Relaxed structures: Hf2TiInC

In Hf2TiInC, one In atom in 6 was replaced by Ga, Cd or Pb. All runs used one cell of 30 atoms, in which the atoms and the lattice relaxed.

Hf2TiInC (P2/m), relaxed in r2SCAN:
{"group": "P2/m", "cell": {"a": 4.245, "b": 4.503, "c": 4.504, "beta": 90.01}, "sites": [["C", "1d", 0.5, 0, 0], ["Hf", "1e", 0.5, 0.5, 0], ["Hf", "1g", 0.5, 0, 0.5], ["In", "1f", 0, 0.5, 0.5], ["Ti", "1a", 0, 0, 0]]}

Hf2TiInC (started in P2/m), relaxed in PBEsol (doubtful: it relaxed to a cell whose proportions differ from the given one's by over 8%):
{"group": "P4/mmm", "cell": {"a": 4.47, "c": 4.216}, "sites": [["C", "1b", 0, 0, 0.5], ["Hf", "2e", 0, 0.5, 0.5], ["In", "1c", 0.5, 0.5, 0], ["Ti", "1a", 0, 0, 0]]}

Ga substituting for In in Hf2TiInC (P2/m), 1 in 6, relaxed in r2SCAN:
{"group": "C2/m", "cell": {"a": 12.38, "b": 8.917, "c": 9.577, "beta": 104.73}, "sites": [["C", "4e", 0.25, 0.25, 0], ["C", "8j", 0.0837, 0.2503, 0.3333], ["Ga", "2b", 0, 0.5, 0], ["Hf", "4f", 0.25, 0.25, 0.5], ["Hf", "4i", 0.0757, 0, 0.3488], ["Hf", "4i", 0.0915, 0.5, 0.3076], ["Hf", "4i", 0.2362, 0.5, 0.0182], ["Hf", "8j", 0.0804, 0.2525, 0.8391], ["In", "2a", 0, 0, 0], ["In", "4i", 0.1651, 0, 0.6671], ["In", "4i", 0.1653, 0.5, 0.6657], ["Ti", "4h", 0, 0.2778, 0.5], ["Ti", "8j", 0.1693, 0.2227, 0.1683]]}

Ga substituting for In in Hf2TiInC (P2/m), 1 in 6, relaxed in PBEsol (doubtful: it relaxed to a cell whose proportions differ from the given one's by over 8%):
{"group": "C2/m", "cell": {"a": 12.287, "b": 8.862, "c": 9.507, "beta": 104.76}, "sites": [["C", "4e", 0.25, 0.25, 0], ["C", "8j", 0.0836, 0.2503, 0.3333], ["Ga", "2b", 0, 0.5, 0], ["Hf", "4f", 0.25, 0.25, 0.5], ["Hf", "4i", 0.0761, 0, 0.348], ["Hf", "4i", 0.091, 0.5, 0.3088], ["Hf", "4i", 0.2368, 0.5, 0.0171], ["Hf", "8j", 0.0806, 0.2523, 0.8387], ["In", "2a", 0, 0, 0], ["In", "4i", 0.1651, 0, 0.6671], ["In", "4i", 0.1652, 0.5, 0.6655], ["Ti", "4h", 0, 0.2769, 0.5], ["Ti", "8j", 0.1691, 0.2235, 0.1682]]}

Cd substituting for In in Hf2TiInC (P2/m), 1 in 6, relaxed in r2SCAN:
{"group": "C2/m", "cell": {"a": 12.389, "b": 8.977, "c": 9.621, "beta": 105.35}, "sites": [["C", "4e", 0.25, 0.25, 0], ["C", "8j", 0.083, 0.2504, 0.3328], ["Cd", "2b", 0, 0.5, 0], ["Hf", "4f", 0.25, 0.25, 0.5], ["Hf", "4i", 0.0789, 0, 0.3435], ["Hf", "4i", 0.0876, 0.5, 0.324], ["Hf", "4i", 0.2446, 0.5, 0.0088], ["Hf", "8j", 0.083, 0.2503, 0.8341], ["In", "2a", 0, 0, 0], ["In", "4i", 0.1664, 0.5, 0.6671], ["In", "4i", 0.167, 0, 0.6675], ["Ti", "4h", 0, 0.2632, 0.5], ["Ti", "8j", 0.1667, 0.2356, 0.1669]]}

Cd substituting for In in Hf2TiInC (P2/m), 1 in 6, relaxed in PBEsol (doubtful: it relaxed to a cell whose proportions differ from the given one's by over 8%):
{"group": "C2/m", "cell": {"a": 12.291, "b": 8.932, "c": 9.55, "beta": 105.47}, "sites": [["C", "4e", 0.25, 0.25, 0], ["C", "8j", 0.0831, 0.2503, 0.3329], ["Cd", "2b", 0, 0.5, 0], ["Hf", "4f", 0.25, 0.25, 0.5], ["Hf", "4i", 0.082, 0, 0.3375], ["Hf", "4i", 0.0848, 0.5, 0.3299], ["Hf", "4i", 0.2475, 0.5, 0.0031], ["Hf", "8j", 0.083, 0.2504, 0.8341], ["In", "2a", 0, 0, 0], ["In", "4i", 0.1663, 0.5, 0.667], ["In", "4i", 0.1669, 0, 0.6675], ["Ti", "4h", 0, 0.254, 0.5], ["Ti", "8j", 0.1668, 0.2447, 0.1669]]}

Pb substituting for In in Hf2TiInC (P2/m), 1 in 6, relaxed in r2SCAN:
{"group": "C2/m", "cell": {"a": 12.446, "b": 8.934, "c": 9.631, "beta": 104.84}, "sites": [["C", "4e", 0.25, 0.25, 0], ["C", "8j", 0.0834, 0.2501, 0.3337], ["Hf", "4f", 0.25, 0.25, 0.5], ["Hf", "4i", 0.0749, 0.5, 0.3526], ["Hf", "4i", 0.0922, 0, 0.3159], ["Hf", "4i", 0.2401, 0, 0.0175], ["Hf", "8j", 0.0838, 0.2485, 0.8322], ["In", "2a", 0, 0, 0], ["In", "4i", 0.1665, 0, 0.6656], ["In", "4i", 0.1668, 0.5, 0.6672], ["Pb", "2b", 0, 0.5, 0], ["Ti", "4h", 0, 0.2244, 0.5], ["Ti", "8j", 0.168, 0.2757, 0.1681]]}

Pb substituting for In in Hf2TiInC (P2/m), 1 in 6, relaxed in PBEsol (doubtful: it relaxed to a cell whose proportions differ from the given one's by over 8%):
{"group": "C2/m", "cell": {"a": 12.345, "b": 8.889, "c": 9.559, "beta": 104.94}, "sites": [["C", "4e", 0.25, 0.25, 0], ["C", "8j", 0.0834, 0.25, 0.3336], ["Hf", "4f", 0.25, 0.25, 0.5], ["Hf", "4i", 0.0757, 0.5, 0.3507], ["Hf", "4i", 0.091, 0, 0.3181], ["Hf", "4i", 0.2412, 0, 0.0155], ["Hf", "8j", 0.0839, 0.2485, 0.8321], ["In", "2a", 0, 0, 0], ["In", "4i", 0.1668, 0, 0.6659], ["In", "4i", 0.1671, 0.5, 0.6674], ["Pb", "2b", 0, 0.5, 0], ["Ti", "4h", 0, 0.2268, 0.5], ["Ti", "8j", 0.1675, 0.2729, 0.1677]]}
